Relaxed structures: Pb2CdZnSe4

In Pb2CdZnSe4, every Zn atom was replaced by Be, Sn or Hg. Each began in the structure of Pb2CdZnSe4, and the atoms and the lattice relaxed within its symmetry.

Pb2CdZnSe4 (P3m1), unstable to distortion according to a learned potential, relaxed in PBEsol:
{"group": "P3m1", "cell": {"a": 4.21, "c": 15.989}, "sites": [["Cd", "1c", "2/3", "1/3", 0.9796], ["Pb", "1a", 0, 0, 0.2401], ["Pb", "1c", "2/3", "1/3", 0.5284], ["Se", "1a", 0, 0, 0.4341], ["Se", "1a", 0, 0, 0.9252], ["Se", "1c", "2/3", "1/3", 0.148], ["Se", "1c", "2/3", "1/3", 0.7276], ["Zn", "1a", 0, 0, 0.7688]]}

Pb2CdZnSe4 (P3m1), unstable to distortion according to a learned potential, relaxed in r2SCAN:
{"group": "P3m1", "cell": {"a": 4.238, "c": 16.24}, "sites": [["Cd", "1c", "2/3", "1/3", 0.9784], ["Pb", "1a", 0, 0, 0.2381], ["Pb", "1c", "2/3", "1/3", 0.528], ["Se", "1a", 0, 0, 0.4352], ["Se", "1a", 0, 0, 0.9256], ["Se", "1c", "2/3", "1/3", 0.1471], ["Se", "1c", "2/3", "1/3", 0.7296], ["Zn", "1a", 0, 0, 0.7698]]}

Pb2CdBeSe4 (P3m1), unstable to distortion according to a learned potential, relaxed in PBEsol:
{"group": "P3m1", "cell": {"a": 4.08, "c": 15.96}, "sites": [["Be", "1a", 0, 0, 0.7717], ["Cd", "1c", "2/3", "1/3", 0.9756], ["Pb", "1a", 0, 0, 0.2409], ["Pb", "1c", "2/3", "1/3", 0.5351], ["Se", "1a", 0, 0, 0.4359], ["Se", "1a", 0, 0, 0.9134], ["Se", "1c", "2/3", "1/3", 0.1431], ["Se", "1c", "2/3", "1/3", 0.736]]}

Pb2CdBeSe4 (P3m1), unstable to distortion according to a learned potential, relaxed in r2SCAN:
{"group": "P3m1", "cell": {"a": 4.119, "c": 16.185}, "sites": [["Be", "1a", 0, 0, 0.7732], ["Cd", "1c", "2/3", "1/3", 0.9743], ["Pb", "1a", 0, 0, 0.2386], ["Pb", "1c", "2/3", "1/3", 0.5342], ["Se", "1a", 0, 0, 0.4368], ["Se", "1a", 0, 0, 0.9145], ["Se", "1c", "2/3", "1/3", 0.1425], ["Se", "1c", "2/3", "1/3", 0.7376]]}

Pb2CdSnSe4 (P3m1), unstable to distortion according to a learned potential, relaxed in PBEsol:
{"group": "P3m1", "cell": {"a": 4.27, "c": 17.38}, "sites": [["Cd", "1c", "2/3", "1/3", 0.003], ["Pb", "1a", 0, 0, 0.2411], ["Pb", "1c", "2/3", "1/3", 0.5075], ["Se", "1a", 0, 0, 0.4247], ["Se", "1a", 0, 0, 0.9541], ["Se", "1c", "2/3", "1/3", 0.1594], ["Se", "1c", "2/3", "1/3", 0.6909], ["Sn", "1a", 0, 0, 0.771]]}

Pb2CdSnSe4 (P3m1), unstable to distortion according to a learned potential, relaxed in r2SCAN:
{"group": "P3m1", "cell": {"a": 4.253, "c": 18.181}, "sites": [["Cd", "1c", "2/3", "1/3", 0.0043], ["Pb", "1a", 0, 0, 0.2384], ["Pb", "1c", "2/3", "1/3", 0.5054], ["Se", "1a", 0, 0, 0.4248], ["Se", "1a", 0, 0, 0.9579], ["Se", "1c", "2/3", "1/3", 0.1586], ["Se", "1c", "2/3", "1/3", 0.6922], ["Sn", "1a", 0, 0, 0.7701]]}

Pb2CdHgSe4 (P3m1), unstable to distortion according to a learned potential, relaxed in PBEsol:
{"group": "P3m1", "cell": {"a": 4.354, "c": 15.981}, "sites": [["Cd", "1c", "2/3", "1/3", 0.9853], ["Hg", "1a", 0, 0, 0.7681], ["Pb", "1a", 0, 0, 0.2396], ["Pb", "1c", "2/3", "1/3", 0.52], ["Se", "1a", 0, 0, 0.4314], ["Se", "1a", 0, 0, 0.9378], ["Se", "1c", "2/3", "1/3", 0.154], ["Se", "1c", "2/3", "1/3", 0.7155]]}

Pb2CdHgSe4 (P3m1), unstable to distortion according to a learned potential, relaxed in r2SCAN:
{"group": "P3m1", "cell": {"a": 4.384, "c": 16.231}, "sites": [["Cd", "1c", "2/3", "1/3", 0.9844], ["Hg", "1a", 0, 0, 0.7687], ["Pb", "1a", 0, 0, 0.238], ["Pb", "1c", "2/3", "1/3", 0.5198], ["Se", "1a", 0, 0, 0.4323], ["Se", "1a", 0, 0, 0.9384], ["Se", "1c", "2/3", "1/3", 0.1532], ["Se", "1c", "2/3", "1/3", 0.717]]}

Pb2CdSnSe4 (P3m1), held on the lattice of Pb2CdZnSe4, relaxed in HSE06:
{"group": "P3m1", "cell": {"a": 4.267, "c": 16.21}, "sites": [["Cd", "1c", "2/3", "1/3", 0.9998], ["Pb", "1a", 0, 0, 0.2426], ["Pb", "1c", "2/3", "1/3", 0.5089], ["Se", "1a", 0, 0, 0.4249], ["Se", "1a", 0, 0, 0.9528], ["Se", "1c", "2/3", "1/3", 0.1605], ["Se", "1c", "2/3", "1/3", 0.6907], ["Sn", "1a", 0, 0, 0.7714]]}

Pb2CdSnSe4 (P3m1), held on the lattice of Pb2CdZnSe4, relaxed in PBEsol:
{"group": "P3m1", "cell": {"a": 4.21, "c": 15.989}, "sites": [["Cd", "1c", "2/3", "1/3", 0.9998], ["Pb", "1a", 0, 0, 0.2441], ["Pb", "1c", "2/3", "1/3", 0.5103], ["Se", "1a", 0, 0, 0.4244], ["Se", "1a", 0, 0, 0.9511], ["Se", "1c", "2/3", "1/3", 0.1598], ["Se", "1c", "2/3", "1/3", 0.6899], ["Sn", "1a", 0, 0, 0.7724]]}

Pb2CdSnSe4 (P3m1), held on the lattice of Pb2CdZnSe4, relaxed in r2SCAN:
{"group": "P3m1", "cell": {"a": 4.238, "c": 16.242}, "sites": [["Cd", "1c", "2/3", "1/3", 0], ["Pb", "1a", 0, 0, 0.2433], ["Pb", "1c", "2/3", "1/3", 0.5097], ["Se", "1a", 0, 0, 0.4244], ["Se", "1a", 0, 0, 0.9521], ["Se", "1c", "2/3", "1/3", 0.1596], ["Se", "1c", "2/3", "1/3", 0.6903], ["Sn", "1a", 0, 0, 0.7722]]}
